Relaxed structures: Fe4CoPtNi4

Biaxial strain was applied to Fe4CoPtNi4 in the (001) plane. Positive strain is tensile. Indices refer to the conventional cell of the ordered crystal (Pm). The atoms and the rest of the lattice relaxed, so that the only stress is the imposed one.

Fe4CoPtNi4 (Pm), +1.5% biaxial strain in the (001) plane, spin-polarized, relaxed in PBE (VASP):
{"group": "Pm", "cell": {"a": 4.467, "b": 2.617, "c": 10.426, "beta": 97.7}, "sites": [["Co", "1b", 0.0943, 0.5, 0.8052], ["Fe", "1a", 0.0067, 0, 0.0032], ["Fe", "1a", 0.3984, 0, 0.1977], ["Fe", "1a", 0.6019, 0, 0.8066], ["Fe", "1a", 0.7977, 0, 0.3931], ["Ni", "1b", 0.3048, 0.5, 0.3928], ["Ni", "1b", 0.5057, 0.5, 0.0027], ["Ni", "1b", 0.6944, 0.5, 0.599], ["Ni", "1b", 0.9004, 0.5, 0.1987], ["Pt", "1a", 0.1957, 0, 0.6011]]}

Fe4CoPtNi4 (Pm), +3% biaxial strain in the (001) plane, spin-polarized, relaxed in PBE (VASP):
{"group": "Pm", "cell": {"a": 4.533, "b": 2.656, "c": 10.32, "beta": 97.71}, "sites": [["Co", "1b", 0.091, 0.5, 0.8057], ["Fe", "1a", 0.0075, 0, 0.0026], ["Fe", "1a", 0.3992, 0, 0.1979], ["Fe", "1a", 0.6009, 0, 0.8064], ["Fe", "1a", 0.7979, 0, 0.3931], ["Ni", "1b", 0.3067, 0.5, 0.3927], ["Ni", "1b", 0.5063, 0.5, 0.0028], ["Ni", "1b", 0.6937, 0.5, 0.5991], ["Ni", "1b", 0.9016, 0.5, 0.1985], ["Pt", "1a", 0.1952, 0, 0.6012]]}

Fe4CoPtNi4 (Pm), +4.5% biaxial strain in the (001) plane, spin-polarized, relaxed in PBE (VASP):
{"group": "Pm", "cell": {"a": 4.599, "b": 2.695, "c": 10.196, "beta": 97.69}, "sites": [["Co", "1b", 0.0844, 0.5, 0.8073], ["Fe", "1a", 0.0096, 0, 0.0013], ["Fe", "1a", 0.4011, 0, 0.1981], ["Fe", "1a", 0.5985, 0, 0.8061], ["Fe", "1a", 0.7979, 0, 0.3928], ["Ni", "1b", 0.3091, 0.5, 0.3927], ["Ni", "1b", 0.5084, 0.5, 0.0027], ["Ni", "1b", 0.6925, 0.5, 0.5994], ["Ni", "1b", 0.9044, 0.5, 0.198], ["Pt", "1a", 0.1942, 0, 0.6015]]}

Fe4CoPtNi4 (Pm), +4.5% biaxial strain in the (001) plane, other dimensions held, spin-polarized, relaxed in PBE (VASP):
{"group": "Pm", "cell": {"a": 4.599, "b": 2.695, "c": 10.531, "beta": 98.02}, "sites": [["Co", "1b", 0.0905, 0.5, 0.8045], ["Fe", "1a", 0.0081, 0, 0.0024], ["Fe", "1a", 0.3988, 0, 0.1983], ["Fe", "1a", 0.5999, 0, 0.8065], ["Fe", "1a", 0.7991, 0, 0.3929], ["Ni", "1b", 0.3073, 0.5, 0.3934], ["Ni", "1b", 0.5062, 0.5, 0.003], ["Ni", "1b", 0.6934, 0.5, 0.5992], ["Ni", "1b", 0.9017, 0.5, 0.1985], ["Pt", "1a", 0.1951, 0, 0.6013]]}
